Relaxed structures: HgZn3S2Te2

In HgZn3S2Te2, every Zn atom was replaced by Be, Mg or Cd. Each began in the structure of HgZn3S2Te2, and the atoms and the lattice relaxed within its symmetry.

HgBe3S2Te2 (P3m1), relaxed in PBEsol (VASP):
{"group": "P3m1", "cell": {"a": 3.865, "c": 25.696}, "sites": [["Be", "1a", 0, 0, 0.1291], ["Be", "1a", 0, 0, 0.373], ["Be", "1a", 0, 0, 0.6298], ["Be", "1b", "1/3", "2/3", 0.5014], ["Be", "1b", "1/3", "2/3", 0.7336], ["Be", "1b", "1/3", "2/3", 0.9999], ["Hg", "1a", 0, 0, 0.8743], ["Hg", "1b", "1/3", "2/3", 0.2477], ["S", "1a", 0, 0, 0.2929], ["S", "1b", "1/3", "2/3", 0.1506], ["S", "1b", "1/3", "2/3", 0.6524], ["S", "1b", "1/3", "2/3", 0.9197], ["Te", "1a", 0, 0, 0.0345], ["Te", "1a", 0, 0, 0.5353], ["Te", "1a", 0, 0, 0.7682], ["Te", "1b", "1/3", "2/3", 0.4076]]}

HgMg3S2Te2 (P3m1), relaxed in PBEsol (VASP):
{"group": "P3m1", "cell": {"a": 4.313, "c": 28.09}, "sites": [["Hg", "1a", 0, 0, 0.8831], ["Hg", "1b", "1/3", "2/3", 0.2459], ["Mg", "1a", 0, 0, 0.1357], ["Mg", "1a", 0, 0, 0.3596], ["Mg", "1a", 0, 0, 0.6366], ["Mg", "1b", "1/3", "2/3", 0.4982], ["Mg", "1b", "1/3", "2/3", 0.7439], ["Mg", "1b", "1/3", "2/3", 0.9969], ["S", "1a", 0, 0, 0.2724], ["S", "1b", "1/3", "2/3", 0.155], ["S", "1b", "1/3", "2/3", 0.6573], ["S", "1b", "1/3", "2/3", 0.9097], ["Te", "1a", 0, 0, 0.0364], ["Te", "1a", 0, 0, 0.5374], ["Te", "1a", 0, 0, 0.7829], ["Te", "1b", "1/3", "2/3", 0.3991]]}

HgCd3S2Te2 (P3m1), relaxed in PBEsol (VASP):
{"group": "P3m1", "cell": {"a": 4.364, "c": 28.624}, "sites": [["Cd", "1a", 0, 0, 0.1344], ["Cd", "1a", 0, 0, 0.3597], ["Cd", "1a", 0, 0, 0.6343], ["Cd", "1b", "1/3", "2/3", 0.4965], ["Cd", "1b", "1/3", "2/3", 0.7459], ["Cd", "1b", "1/3", "2/3", 0.9965], ["Hg", "1a", 0, 0, 0.8836], ["Hg", "1b", "1/3", "2/3", 0.2473], ["S", "1a", 0, 0, 0.2718], ["S", "1b", "1/3", "2/3", 0.1577], ["S", "1b", "1/3", "2/3", 0.6577], ["S", "1b", "1/3", "2/3", 0.9085], ["Te", "1a", 0, 0, 0.036], ["Te", "1a", 0, 0, 0.5358], ["Te", "1a", 0, 0, 0.7851], ["Te", "1b", "1/3", "2/3", 0.3992]]}

HgCd3S2Te2 (P3m1), held on the lattice of HgZn3S2Te2, relaxed in PBEsol (VASP):
{"group": "P3m1", "cell": {"a": 4.132, "c": 27.138}, "sites": [["Cd", "1a", 0, 0, 0.1363], ["Cd", "1a", 0, 0, 0.3577], ["Cd", "1a", 0, 0, 0.6362], ["Cd", "1b", "1/3", "2/3", 0.496], ["Cd", "1b", "1/3", "2/3", 0.7447], ["Cd", "1b", "1/3", "2/3", 0.9961], ["Hg", "1a", 0, 0, 0.8853], ["Hg", "1b", "1/3", "2/3", 0.2478], ["S", "1a", 0, 0, 0.2691], ["S", "1b", "1/3", "2/3", 0.1565], ["S", "1b", "1/3", "2/3", 0.656], ["S", "1b", "1/3", "2/3", 0.9075], ["Te", "1a", 0, 0, 0.0377], ["Te", "1a", 0, 0, 0.5376], ["Te", "1a", 0, 0, 0.7863], ["Te", "1b", "1/3", "2/3", 0.3992]]}
